Relaxed structures: Ru2PtGa4

In Ru2PtGa4, every Pt atom was replaced by Ag or Au. Each began in the structure of Ru2PtGa4, and the atoms and the lattice relaxed within its symmetry.

Ru2PtGa4 (I4/mmm), relaxed in AM05 (VASP):
{"group": "I4/mmm", "cell": {"a": 5.924, "c": 5.997}, "sites": [["Ga", "8f", 0.25, 0.25, 0.25], ["Pt", "2a", 0, 0, 0], ["Ru", "4c", 0, 0.5, 0]]}

Ru2PtGa4 (I4/mmm), relaxed in BEEF-vdW (VASP):
{"group": "I4/mmm", "cell": {"a": 6.041, "c": 6.1}, "sites": [["Ga", "8f", 0.25, 0.25, 0.25], ["Pt", "2a", 0, 0, 0], ["Ru", "4c", 0, 0.5, 0]]}

Ru2PtGa4 (I4/mmm), relaxed in r2SCAN+SOC (our DFT code):
{"group": "I4/mmm", "cell": {"a": 5.935, "c": 6.039}, "sites": [["Ga", "8f", 0.25, 0.25, 0.25], ["Pt", "2a", 0, 0, 0], ["Ru", "4c", 0, 0.5, 0]]}

Ru2PtGa4 (I4/mmm), relaxed in HSE06 (our DFT code):
{"group": "I4/mmm", "cell": {"a": 5.915, "c": 6.06}, "sites": [["Ga", "8f", 0.25, 0.25, 0.25], ["Pt", "2a", 0, 0, 0], ["Ru", "4c", 0, 0.5, 0]]}

Ru2PtGa4 (I4/mmm), relaxed in HISS+SOC (our DFT code):
{"group": "I4/mmm", "cell": {"a": 5.87, "c": 6.06}, "sites": [["Ga", "8f", 0.25, 0.25, 0.25], ["Pt", "2a", 0, 0, 0], ["Ru", "4c", 0, 0.5, 0]]}

Ru2AgGa4 (I4/mmm), unstable to distortion according to a learned potential, relaxed in PBEsol (our DFT code):
{"group": "I4/mmm", "cell": {"a": 6.037, "c": 5.946}, "sites": [["Ag", "2a", 0, 0, 0], ["Ga", "8f", 0.25, 0.25, 0.25], ["Ru", "4c", 0, 0.5, 0]]}

Ru2AgGa4 (I4/mmm), unstable to distortion according to a learned potential, relaxed in AM05 (VASP):
{"group": "I4/mmm", "cell": {"a": 6.032, "c": 5.937}, "sites": [["Ag", "2a", 0, 0, 0], ["Ga", "8f", 0.25, 0.25, 0.25], ["Ru", "4c", 0, 0.5, 0]]}

Ru2AgGa4 (I4/mmm), unstable to distortion according to a learned potential, relaxed in BEEF-vdW (VASP):
{"group": "I4/mmm", "cell": {"a": 6.168, "c": 6.051}, "sites": [["Ag", "2a", 0, 0, 0], ["Ga", "8f", 0.25, 0.25, 0.25], ["Ru", "4c", 0, 0.5, 0]]}

Ru2AgGa4 (I4/mmm), unstable to distortion according to a learned potential, relaxed in r2SCAN+SOC (our DFT code):
{"group": "I4/mmm", "cell": {"a": 6.057, "c": 5.966}, "sites": [["Ag", "2a", 0, 0, 0], ["Ga", "8f", 0.25, 0.25, 0.25], ["Ru", "4c", 0, 0.5, 0]]}

Ru2AgGa4 (I4/mmm), unstable to distortion according to a learned potential, relaxed in HSE06 (our DFT code):
{"group": "I4/mmm", "cell": {"a": 6.047, "c": 5.971}, "sites": [["Ag", "2a", 0, 0, 0], ["Ga", "8f", 0.25, 0.25, 0.25], ["Ru", "4c", 0, 0.5, 0]]}

Ru2AgGa4 (I4/mmm), unstable to distortion according to a learned potential, relaxed in HISS+SOC (our DFT code):
{"group": "I4/mmm", "cell": {"a": 6.012, "c": 5.948}, "sites": [["Ag", "2a", 0, 0, 0], ["Ga", "8f", 0.25, 0.25, 0.25], ["Ru", "4c", 0, 0.5, 0]]}

Ru2AuGa4 (I4/mmm), unstable to distortion according to a learned potential, relaxed in PBEsol (our DFT code):
{"group": "I4/mmm", "cell": {"a": 6.042, "c": 5.98}, "sites": [["Au", "2a", 0, 0, 0], ["Ga", "8f", 0.25, 0.25, 0.25], ["Ru", "4c", 0, 0.5, 0]]}

Ru2AuGa4 (I4/mmm), unstable to distortion according to a learned potential, relaxed in AM05 (VASP):
{"group": "I4/mmm", "cell": {"a": 6.035, "c": 5.972}, "sites": [["Au", "2a", 0, 0, 0], ["Ga", "8f", 0.25, 0.25, 0.25], ["Ru", "4c", 0, 0.5, 0]]}

Ru2AuGa4 (I4/mmm), unstable to distortion according to a learned potential, relaxed in BEEF-vdW (VASP):
{"group": "I4/mmm", "cell": {"a": 6.176, "c": 6.073}, "sites": [["Au", "2a", 0, 0, 0], ["Ga", "8f", 0.25, 0.25, 0.25], ["Ru", "4c", 0, 0.5, 0]]}

Ru2AuGa4 (I4/mmm), unstable to distortion according to a learned potential, relaxed in r2SCAN+SOC (our DFT code):
{"group": "I4/mmm", "cell": {"a": 6.048, "c": 6.008}, "sites": [["Au", "2a", 0, 0, 0], ["Ga", "8f", 0.25, 0.25, 0.25], ["Ru", "4c", 0, 0.5, 0]]}

Ru2AuGa4 (I4/mmm), unstable to distortion according to a learned potential, relaxed in HSE06 (our DFT code):
{"group": "I4/mmm", "cell": {"a": 6.042, "c": 6.011}, "sites": [["Au", "2a", 0, 0, 0], ["Ga", "8f", 0.25, 0.25, 0.25], ["Ru", "4c", 0, 0.5, 0]]}

Ru2AuGa4 (I4/mmm), unstable to distortion according to a learned potential, relaxed in HISS+SOC (our DFT code):
{"group": "I4/mmm", "cell": {"a": 5.988, "c": 6.01}, "sites": [["Au", "2a", 0, 0, 0], ["Ga", "8f", 0.25, 0.25, 0.25], ["Ru", "4c", 0, 0.5, 0]]}
